Relaxed structures: SnGeSSe3

In strained SnGeSSe3, one Sn atom in 4 was replaced by Ta or Bi. All runs used one cell of 24 atoms, in which the atoms and the lattice normal to the strained plane relaxed.

SnGeSSe3 (P3m1), under -1.6% of biaxial strain in the (0001) plane, relaxed in PBE+D3(BJ) (GPAW):
{"group": "P3m1", "cell": {"a": 3.623, "c": 12.003}, "sites": [["Ge", "1b", "1/3", "2/3", 0.9971], ["S", "1c", "2/3", "1/3", 0.6321], ["Se", "1a", 0, 0, 0.3691], ["Se", "1a", 0, 0, 0.8723], ["Se", "1c", "2/3", "1/3", 0.1224], ["Sn", "1b", "1/3", "2/3", 0.507]]}

Ta substituting for Sn in SnGeSSe3 (P3m1), under -1.6% of biaxial strain in the (0001) plane, 1 in 4, relaxed in PBE+D3(BJ) (GPAW):
{"group": "P3m1", "cell": {"a": 7.245, "c": 11.946}, "sites": [["Ge", "1a", 0, 0, 0.9957], ["Ge", "3d", 0.5002, 0.0004, 0.9965], ["S", "1c", "2/3", "1/3", 0.6324], ["S", "3d", 0.1632, 0.3265, 0.6314], ["Se", "1b", "1/3", "2/3", 0.366], ["Se", "1b", "1/3", "2/3", 0.8711], ["Se", "1c", "2/3", "1/3", 0.1224], ["Se", "3d", 0.1675, 0.335, 0.122], ["Se", "3d", 0.3063, 0.1531, 0.3729], ["Se", "3d", 0.3355, 0.1678, 0.8708], ["Sn", "3d", 0.5034, 0.0068, 0.5004], ["Ta", "1a", 0, 0, 0.5308]]}

Bi substituting for Sn in SnGeSSe3 (P3m1), under -1.6% of biaxial strain in the (0001) plane, 1 in 4, relaxed in PBE+D3(BJ) (GPAW):
{"group": "P3m1", "cell": {"a": 7.245, "c": 12.085}, "sites": [["Bi", "1a", 0, 0, 0.5033], ["Ge", "1a", 0, 0, 0.9973], ["Ge", "3d", 0.0002, 0.5001, 0.997], ["S", "1c", "2/3", "1/3", 0.6318], ["S", "3d", 0.1735, 0.347, 0.6358], ["Se", "1b", "1/3", "2/3", 0.3701], ["Se", "1b", "1/3", "2/3", 0.8734], ["Se", "1c", "2/3", "1/3", 0.1211], ["Se", "3d", 0.1663, 0.3326, 0.1219], ["Se", "3d", 0.3324, 0.1662, 0.8731], ["Se", "3d", 0.3494, 0.1747, 0.3649], ["Sn", "3d", 0.001, 0.5005, 0.5083]]}
